Sc8S5O7 (C2)

Sc8S5O7 was built from Sc2S3 (Fddd) by replacing 58.3% of the S by Se in an ordered pattern, then replacing Se by O.

The geometry is from r2SCAN (our DFT code, 500 eV cutoff) under symmetry constraints. Single-point runs followed with G0W0@r2SCAN (VASP).

Computing times, on virtual CPUs of a shared AMD EPYC server
Method | k-points | One run
r2SCAN (our DFT code) | 4×4×4 | 2.3 min on 1 CPU
r2SCAN (VASP) | 4×4×4 | not given
r2SCAN (our DFT code, second run) | 4×4×4 | 2.3 min on 2 CPUs
HSE06 (our DFT code) | 2×2×2 | 68 s on 1 CPU
DD-RSH-CAM (VASP) | 2×2×2 | not given
G0W0@r2SCAN (VASP) | 2×2×2 | not given
evGW0@r2SCAN (VASP) | 2×2×2 | not given
One run is the wall time to compute the 20-atom cell from scratch, at fixed geometry with those k-points, plus any analysis of its bands, orbitals and charges, which differs between methods. One run of DD-RSH-CAM (VASP) leaves out the run for its permittivity.

An atom moved by 0.8 Å as the cell relaxed, so its bonds may not be those that it was built with. The G0W0@r2SCAN gap is rough, as its basis and k-mesh aren't fully converged. The formation energy's elemental references include the S8 molecule.

data_Sc8S5O7
_symmetry_space_group_name_H-M 'C2'
_symmetry_Int_Tables_number 5
_cell_length_a 9.798
_cell_length_b 6.689
_cell_length_c 10.638
_cell_angle_alpha 90
_cell_angle_beta 111.54
_cell_angle_gamma 90
loop_
_atom_site_label
_atom_site_fract_x
_atom_site_fract_y
_atom_site_fract_z
S1 0 0.0696 0.5
S2 0 0.1769 0
S3 0 0.5364 0.5
O1 0 0.6437 0
O2 0.1168 0.7256 0.3086
S4 0.1704 0.461 0.8122
O3 0.2242 0.3323 0.3706
O4 0.2817 0.4413 0.1347
Sc1 0.4153 0.3027 0.3147
Sc2 0.0849 0.4671 0.1769
Sc3 0.2362 0.7003 0.0083
Sc4 0.2625 0.1064 0.5206

At 0 K, PBEsol in our DFT code finds it unstable, with imaginary vibration at the zone centre (down to 31i cm⁻¹).

Property | Method and value
Band gap (eV) | r2SCAN gives 1.97, G0W0@r2SCAN gives 3.45
Formation energy (eV/atom) | r2SCAN gives −3.004
Volume per atom (Å³) | r2SCAN gives 16.21
Harmonic-mean electron mass (m_e) | r2SCAN gives 0.965

In r2SCAN the gap is nearly direct; the valence edge is mainly S p; the conduction edge is mainly Sc d. The self-consistent evGW0@r2SCAN in the program VASP gives a band gap of 3.71 eV.